Monoclinic NbHfGa6 from first principles

This crystal was built from NbVGa6 (C2/m; itself made from NbNi3 by substitution) by replacing V by Hf.

Method
Structure relaxed by PBEsol in the program GPAW. Relaxed separately: the machine-learned potential PET-MAD-S 1.6.

Computing times, on virtual CPUs of a shared server
Method | k-points | One run
PBEsol (GPAW) | 10×10×5 | 2.2 min on 6 CPUs
PET-MAD-S 1.6 | n/a | under 1 s on 1 CPU
One run is the wall time to compute the 8-atom cell from scratch, at fixed geometry with those k-points, plus any analysis of its bands, orbitals and charges, which differs between methods.

The density of states is a broadened average over interpolated bands, and can be 20% or more from the value at the Fermi level itself.

Structure
The crystal is monoclinic (C2/m). Its primitive cell in POSCAR format:
NbHfGa6
1.0
4.8131 -1.9072 0.2138
4.8131 1.9072 0.2138
-3.3432 0 6.8653
Hf Ga Nb
1 6 1
Direct
0 0 0
0.2492 0.2492 0.8729
0.4994 0.4994 0.7447
0.7487 0.7487 0.6236
0.2513 0.2513 0.3764
0.5006 0.5006 0.2553
0.7508 0.7508 0.1271
0 0 0.5

Stability
At 0 K, PET-MAD-S 1.6 finds no imaginary vibration in a supercell of 64 atoms.

Properties
Property | Method and value
Formation energy (eV/atom) | PBEsol gives −0.415, PET-MAD-S 1.6 gives −0.376
Volume per atom (Å³) | PBEsol gives 16.10, PET-MAD-S 1.6 gives 16.21
Bulk modulus (GPa) | PET-MAD-S 1.6 gives 101
Density of states at E_F (states/eV per atom) | PBEsol gives 0.22

It has no band gap in PBEsol, and the states at the Fermi level are mainly Nb d, Hf d and Ga p.